Relaxed structures: TaNiSi

The amount of As in TaNiSi was varied, by putting it in place of one Si atom (next to 3 Ni and 6 Ta) in cells of 27 and 18 atoms. In each cell the atoms and the lattice relaxed.

TaNiSi (P-62m), relaxed in HSE06:
{"group": "P-62m", "cell": {"a": 6.154, "c": 3.656}, "sites": [["Ni", "3g", 0, 0.7505, 0.5], ["Si", "1a", 0, 0, 0], ["Si", "2d", "1/3", "2/3", 0.5], ["Ta", "3f", 0, 0.4192, 0]]}

As substituting for Si (next to 3 Ni and 6 Ta) in TaNiSi (P-62m), 11.1% As, relaxed in r2SCAN:
{"group": "R3", "cell": {"a": 10.662, "c": 11.033}, "sites": [["As", "3a", 0, 0, 0.1668], ["Ni", "9b", 0.1632, 0.7524, 0.8323], ["Ni", "9b", 0.1654, 0.7492, 0.167], ["Ni", "9b", 0.1665, 0.7502, 0.5006], ["Si", "3a", 0, 0, 0.4989], ["Si", "3a", 0, 0, 0.8343], ["Si", "9b", 0.0005, 0.3338, 0.1667], ["Si", "9b", 0.0012, 0.6677, 0.3333], ["Ta", "9b", 0.054, 0.1928, 0.6667], ["Ta", "9b", 0.0549, 0.1965, 0.3347], ["Ta", "9b", 0.0568, 0.197, 0.9986]]}

As substituting for Si (next to 3 Ni and 6 Ta) in TaNiSi (P-62m), 11.1% As, relaxed in PBEsol:
{"group": "R3", "cell": {"a": 10.619, "c": 11.022}, "sites": [["As", "3a", 0, 0, 0.1667], ["Ni", "9b", 0.1632, 0.7521, 0.8326], ["Ni", "9b", 0.1652, 0.7492, 0.1668], ["Ni", "9b", 0.1663, 0.75, 0.5007], ["Si", "3a", 0, 0, 0.4991], ["Si", "3a", 0, 0, 0.8342], ["Si", "9b", 0.0001, 0.3329, 0.5], ["Si", "9b", 0.0014, 0.6676, 0.3333], ["Ta", "9b", 0.0535, 0.1927, 0.6666], ["Ta", "9b", 0.0545, 0.196, 0.3345], ["Ta", "9b", 0.0563, 0.1965, 0.9989]]}

As substituting for Si (next to 3 Ni and 6 Ta) in TaNiSi (P-62m), 11.1% As, relaxed in HSE06:
{"group": "R3", "cell": {"a": 10.671, "c": 10.996}, "sites": [["As", "3a", 0, 0, "1/6"], ["Ni", "9b", 0.1641, 0.7524, 0.8325], ["Ni", "9b", 0.1661, 0.7495, 0.167], ["Ni", "9b", 0.1668, 0.7505, 0.5005], ["Si", "3a", 0, 0, 0.4989], ["Si", "3a", 0, 0, 0.8344], ["Si", "9b", 0.0002, 0.3329, 0.5], ["Si", "9b", 0.0011, 0.6675, 0.3333], ["Ta", "9b", 0.0536, 0.1925, 0.6668], ["Ta", "9b", 0.0546, 0.1962, 0.3344], ["Ta", "9b", 0.0562, 0.1966, 0.9988]]}

As substituting for Si (next to 3 Ni and 6 Ta) in TaNiSi (P-62m), 16.7% As, relaxed in r2SCAN:
{"group": "P-6", "cell": {"a": 6.157, "c": 7.372}, "sites": [["As", "1a", 0, 0, 0], ["Ni", "3j", 0.4255, 0.3429, 0], ["Ni", "3k", 0.4183, 0.3326, 0.5], ["Si", "1b", 0, 0, 0.5], ["Si", "1c", "1/3", "2/3", 0], ["Si", "1d", "1/3", "2/3", 0.5], ["Si", "2i", "2/3", "1/3", 0.2509], ["Ta", "6l", 0.0851, 0.3369, 0.2549]]}

As substituting for Si (next to 3 Ni and 6 Ta) in TaNiSi (P-62m), 16.7% As, relaxed in PBEsol:
{"group": "P-6", "cell": {"a": 6.132, "c": 7.362}, "sites": [["As", "1a", 0, 0, 0], ["Ni", "3j", 0.4254, 0.3421, 0], ["Ni", "3k", 0.4182, 0.3326, 0.5], ["Si", "1b", 0, 0, 0.5], ["Si", "1c", "1/3", "2/3", 0], ["Si", "1d", "1/3", "2/3", 0.5], ["Si", "2i", "2/3", "1/3", 0.251], ["Ta", "6l", 0.0856, 0.3365, 0.254]]}

As substituting for Si (next to 3 Ni and 6 Ta) in TaNiSi (P-62m), 16.7% As, relaxed in HSE06:
{"group": "P-6", "cell": {"a": 6.16, "c": 7.352}, "sites": [["As", "1a", 0, 0, 0], ["Ni", "3j", 0.4234, 0.3419, 0], ["Ni", "3k", 0.4181, 0.3327, 0.5], ["Si", "1b", 0, 0, 0.5], ["Si", "1c", "1/3", "2/3", 0], ["Si", "1d", "1/3", "2/3", 0.5], ["Si", "2i", "2/3", "1/3", 0.2508], ["Ta", "6l", 0.0857, 0.3368, 0.2558]]}
